Relaxed structures: CuInO2

Shear strain was applied to CuInO2 between [1-100] and [11-20]. The strain is the decrease of the right angle between them, in hundredths of a radian. Only the atoms relaxed in the strained cells.

CuInO2 (R-3m), relaxed in HISS:
{"group": "R-3m", "cell": {"a": 3.287, "c": 17.281}, "sites": [["Cu", "3a", 0, 0, 0], ["In", "3b", 0, 0, 0.5], ["O", "6c", 0, 0, 0.1061]]}

CuInO2 (R-3m), +1.5% shear strain between [1-100] and [11-20], relaxed in HSE06:
{"group": "P-1", "cell": {"a": 3.289, "b": 3.31, "c": 6.084, "alpha": 74.36, "beta": 74.39, "gamma": 60.65}, "sites": [["Cu", "1a", 0, 0, 0], ["In", "1h", 0.5, 0.5, 0.5], ["O", "2i", 0.1059, 0.105, 0.682]]}

CuInO2 (R-3m), +1.5% shear strain between [1-100] and [11-20], relaxed in PBEsol:
{"group": "P-1", "cell": {"a": 3.287, "b": 3.309, "c": 6.058, "alpha": 74.29, "beta": 74.33, "gamma": 60.65}, "sites": [["Cu", "1a", 0, 0, 0], ["In", "1h", 0.5, 0.5, 0.5], ["O", "2i", 0.1053, 0.1039, 0.6838]]}

CuInO2 (R-3m), +1.5% shear strain between [1-100] and [11-20], relaxed in r2SCAN:
{"group": "P-1", "cell": {"a": 3.286, "b": 3.307, "c": 6.076, "alpha": 74.35, "beta": 74.38, "gamma": 60.65}, "sites": [["Cu", "1a", 0, 0, 0], ["In", "1h", 0.5, 0.5, 0.5], ["O", "2i", 0.1056, 0.1043, 0.6832]]}

CuInO2 (R-3m), +1.5% shear strain between [1-100] and [11-20], relaxed in HISS:
{"group": "P-1", "cell": {"a": 3.266, "b": 3.287, "c": 6.06, "alpha": 74.4, "beta": 74.44, "gamma": 60.65}, "sites": [["Cu", "1a", 0, 0, 0], ["In", "1h", 0.5, 0.5, 0.5], ["O", "2i", 0.106, 0.1051, 0.6818]]}

CuInO2 (R-3m), +3% shear strain between [1-100] and [11-20], relaxed in HSE06:
{"group": "P-1", "cell": {"a": 3.267, "b": 3.311, "c": 6.081, "alpha": 74.48, "beta": 74.56, "gamma": 61.29}, "sites": [["Cu", "1a", 0, 0, 0], ["In", "1h", 0.5, 0.5, 0.5], ["O", "2i", 0.1058, 0.1041, 0.682]]}

CuInO2 (R-3m), +3% shear strain between [1-100] and [11-20], relaxed in PBEsol:
{"group": "P-1", "cell": {"a": 3.266, "b": 3.309, "c": 6.054, "alpha": 74.42, "beta": 74.49, "gamma": 61.29}, "sites": [["Cu", "1a", 0, 0, 0], ["In", "1h", 0.5, 0.5, 0.5], ["O", "2i", 0.1052, 0.1025, 0.6838]]}

CuInO2 (R-3m), +3% shear strain between [1-100] and [11-20], relaxed in r2SCAN:
{"group": "P-1", "cell": {"a": 3.264, "b": 3.308, "c": 6.073, "alpha": 74.48, "beta": 74.55, "gamma": 61.29}, "sites": [["Cu", "1a", 0, 0, 0], ["In", "1h", 0.5, 0.5, 0.5], ["O", "2i", 0.1054, 0.103, 0.6832]]}

CuInO2 (R-3m), +3% shear strain between [1-100] and [11-20], relaxed in HISS:
{"group": "P-1", "cell": {"a": 3.245, "b": 3.288, "c": 6.057, "alpha": 74.53, "beta": 74.61, "gamma": 61.29}, "sites": [["Cu", "1a", 0, 0, 0], ["In", "1h", 0.5, 0.5, 0.5], ["O", "2i", 0.1059, 0.1043, 0.6818]]}

CuInO2 (R-3m), +4.5% shear strain between [1-100] and [11-20], relaxed in HSE06:
{"group": "P-1", "cell": {"a": 3.246, "b": 3.311, "c": 6.077, "alpha": 74.61, "beta": 74.72, "gamma": 61.95}, "sites": [["Cu", "1a", 0, 0, 0], ["In", "1h", 0.5, 0.5, 0.5], ["O", "2i", 0.1055, 0.1032, 0.6821]]}

CuInO2 (R-3m), +4.5% shear strain between [1-100] and [11-20], relaxed in PBEsol:
{"group": "P-1", "cell": {"a": 3.245, "b": 3.31, "c": 6.05, "alpha": 74.55, "beta": 74.66, "gamma": 61.95}, "sites": [["Cu", "1a", 0, 0, 0], ["In", "1h", 0.5, 0.5, 0.5], ["O", "2i", 0.105, 0.1011, 0.6839]]}

CuInO2 (R-3m), +4.5% shear strain between [1-100] and [11-20], relaxed in r2SCAN:
{"group": "P-1", "cell": {"a": 3.243, "b": 3.308, "c": 6.069, "alpha": 74.6, "beta": 74.72, "gamma": 61.95}, "sites": [["Cu", "1a", 0, 0, 0], ["In", "1h", 0.5, 0.5, 0.5], ["O", "2i", 0.1052, 0.1017, 0.6832]]}

CuInO2 (R-3m), +4.5% shear strain between [1-100] and [11-20], relaxed in HISS:
{"group": "P-1", "cell": {"a": 3.223, "b": 3.288, "c": 6.053, "alpha": 74.66, "beta": 74.77, "gamma": 61.95}, "sites": [["Cu", "1a", 0, 0, 0], ["In", "1h", 0.5, 0.5, 0.5], ["O", "2i", 0.1056, 0.1034, 0.6818]]}
